Tetragonal TiCoNiAl3 from first principles

TiCoNiAl3 was derived from TiNi2Al3 (P4/mmm) by replacing 50% of the Ni by Co in an ordered pattern.

How was it computed?
We optimised the atoms and lattice with plane-wave r2SCAN in our DFT code, keeping the symmetry. We then ran PBEsol+SOC (VASP) on the result. For comparison we relaxed it with PBEsol (our DFT code).

Computing times, on virtual CPUs of a shared AMD EPYC server
Method | k-points | One run
r2SCAN (our DFT code) | 8×8×8 | 96 s on 2 CPUs
PBEsol (our DFT code) | 8×8×8 | 97 s on 1 CPU
PBEsol+SOC (VASP) | 8×8×8 | not given
r2SCAN (our DFT code, second run) | 8×8×8 | 1.8 min on 1 CPU
One run is the wall time to compute the 12-atom cell from scratch, at fixed geometry with those k-points, plus any analysis of its bands, orbitals and charges, which differs between methods.

r2SCAN tends to overstate a metal's moments. The spins were started parallel, and another order may lie lower.

Where are the atoms?
data_TiCoNiAl3
_symmetry_space_group_name_H-M 'I4/mmm'
_symmetry_Int_Tables_number 139
_cell_length_a 4.028
_cell_length_b 4.028
_cell_length_c 19.436
_cell_angle_alpha 90
_cell_angle_beta 90
_cell_angle_gamma 90
loop_
_atom_site_label
_atom_site_fract_x
_atom_site_fract_y
_atom_site_fract_z
Al1 0 0.5 0.25
Al2 0 0.5 0.1019
Ti1 0 0 0
Ti2 0 0 0.5
Co1 0 0 0.1753
Ni1 0 0 0.3234

What does the calculation predict?
Property | r2SCAN | PBEsol | PBEsol+SOC
Formation energy (eV/atom) | −0.564 | −0.552 | n/a
Spin moment per atom (μB) | 0.19 | 0.08 | 0.08
Volume per atom (Å³) | 13.14 | 12.92 | n/a
Bulk modulus (GPa) | n/a | 152 | n/a

It has no band gap in r2SCAN. OFR2 in the program VASP has no result, as it failed a test of convergence. The hybrid HISS in our DFT code has no result, as its electronic state failed the program's own checks.

What is known of its stability?
At 0 K, r2SCAN finds no imaginary vibration at the zone centre. Its r2SCAN energy of mixing from TiNi2Al3 and TiCo2Al3 in the P4/mmm structure is −7 meV/atom.